Relaxed structures: HfCo2

One point defect at a time was put into HfCo2: Co vacancy; Hf-on-Co antisite; Co-on-Hf antisite. The perfect cell has 24 atoms. Its lattice was held, and the atoms relaxed.

HfCo2 (Fd-3m), relaxed in PBEsol (VASP):
{"group": "Fd-3m", "origin": 2, "cell": {"a": 6.757}, "sites": [["Co", "16d", 0, 0, 0.5], ["Hf", "8a", 0.125, 0.125, 0.125]]}

A neutral Co vacancy in HfCo2 (Fd-3m), 24-atom cell, spin-polarized, relaxed in PBEsol (VASP):
{"group": "R-3m", "cell": {"a": 9.555, "c": 11.703}, "sites": [["Co", "9e", 0, 0.5, 0], ["Co", "18g", 0, 0.2508, 0.5], ["Co", "18h", 0.0821, 0.1641, 0.1657], ["Hf", "6c", 0, 0, 0.3763], ["Hf", "18h", 0.0004, 0.5002, 0.3756]]}

A neutral Hf-on-Co antisite in HfCo2 (Fd-3m), 24-atom cell, relaxed in PBEsol (VASP):
{"group": "R-3m", "cell": {"a": 9.555, "c": 11.703}, "sites": [["Co", "9e", 0, 0.5, 0], ["Co", "18g", 0, 0.2495, 0.5], ["Co", "18h", 0.0865, 0.1731, 0.1696], ["Hf", "3a", 0, 0, 0], ["Hf", "6c", 0, 0, 0.378], ["Hf", "18h", 0.0133, 0.5066, 0.3752]]}

A neutral Co-on-Hf antisite in HfCo2 (Fd-3m), 24-atom cell, spin-polarized, relaxed in PBEsol (VASP):
{"group": "P-43m", "cell": {"a": 6.757}, "sites": [["Co", "1a", 0, 0, 0], ["Co", "4e", 0.3767, 0.3767, 0.6233], ["Co", "12i", 0.1264, 0.1264, 0.6251], ["Hf", "3c", 0, 0.5, 0.5], ["Hf", "4e", 0.2303, 0.2303, 0.2303]]}
